Orthorhombic Ba2Ag2In from first principles

The starting structure is a calculated one from the Alexandria database (agm005835550).

How was it computed?
We optimised the atoms and lattice with plane-wave r2SCAN in VASP, keeping the symmetry. For comparison we relaxed it with PBEsol (VASP) and the machine-learned potential PET-MAD-S 1.6.

Computing times, on virtual CPUs of a shared AMD EPYC server
Method | k-points | One run
r2SCAN (VASP) | 9×9×9 | not given
r2SCAN (GPAW) | 9×9×9 | 8.8 min on 8 CPUs
PBEsol (VASP) | 9×9×9 | not given
MS-PBEl (VASP) | 9×9×9 | not given
PET-MAD-S 1.6 | n/a | under 1 s on 1 CPU
One run is the wall time to compute the 5-atom cell from scratch, at fixed geometry with those k-points, plus any analysis of its bands, orbitals and charges, which differs between methods.

The density of states is a broadened average over interpolated bands, and can be 20% or more from the value at the Fermi level itself. The k-mesh alone can make changes of about 3% in the density of states, so its trend here is hardly resolved.

Where are the atoms?
The crystal is orthorhombic (Immm). Its primitive cell in POSCAR format:
Ba2Ag2In
1.0
-2.4718 3.1644 5.0421
2.4718 -3.1644 5.0421
2.4718 3.1644 -5.0421
Ag In Ba
2 1 2
Direct
0.2667 0 0.2667
0.7333 0 0.7333
0 0.5 0.5
0.2989 0.2989 0
0.7011 0.7011 0

What is known of its stability?
At 0 K, PET-MAD-S 1.6 finds no imaginary vibration in a supercell of 40 atoms.

What does the calculation predict?
Formation energy (eV/atom): r2SCAN gives −0.382, PBEsol gives −0.336, PET-MAD-S 1.6 gives −0.402
Volume per atom (Å³): r2SCAN gives 31.55, PBEsol gives 29.82, PET-MAD-S 1.6 gives 31.59
Bulk modulus (GPa): PET-MAD-S 1.6 gives 31
Density of states within 0.4 eV of E_F (states/eV per atom): r2SCAN gives 0.58, PBEsol gives 0.61

It has no band gap in r2SCAN.